Crystal record: La6ZnInC2 (P4/mmm)

La6ZnInC2 was modelled from La6CdInC2 (P4/mmm; itself made from Nd3InC by substitution) by replacing Cd by Zn.

How was it computed?
VASP relaxed the cell in PBEsol, with PBE PAW potentials (C, Zn, In_d, La), a 520 eV cutoff, Gaussian smearing of 0.1 eV. A copy was also relaxed with the machine-learned potential SevenNet-0.

Computing times, on virtual CPUs of a shared server
Method | k-points | One run
PBEsol (VASP) | 7×7×3 | 3.9 min on 4 CPUs
SevenNet-0 | n/a | under 1 s on 1 CPU
One run is the wall time to compute the 10-atom cell from scratch, at fixed geometry with those k-points, plus any analysis of its bands, orbitals and charges, which differs between methods.

A machine-learned potential finds that this structure, once disturbed, distorts and gains at least 14 meV per atom. The density of states is a broadened average over interpolated bands, and can be 20% or more from the value at the Fermi level itself. The formation energy's elemental references include diamond-cubic C.

Where are the atoms?
The crystal is tetragonal (P4/mmm). Its primitive cell in extended XYZ format, in Å:
10
Lattice="0 -3.6374 3.6374 0 3.6374 3.6374 -10.2479 0 0" pbc="T T T"
C -2.564 0 3.637
C -7.684 0 3.637
Zn 0 0 0
In -5.124 0 0
La -2.528 -1.819 1.819
La 0 0 3.637
La -2.528 1.819 1.819
La -7.72 -1.819 1.819
La -5.124 0 3.637
La -7.72 1.819 1.819

What does the calculation predict?
Method | Formation energy (eV/atom) | Volume per atom (Å³) | Bulk modulus (GPa) | Density of states at E_F (states/eV per atom)
PBEsol | −0.181 | 27.12 | n/a | 1.02
SevenNet-0 | −0.275 | 28.38 | 51 | n/a

It has no band gap in PBEsol. PBE+D3(BJ) in the program GPAW has no result, as it didn't converge within the allowed steps.

What is known of its stability?
At 0 K, SevenNet-0 finds it unstable, with imaginary vibration at the zone centre (down to 43i cm⁻¹).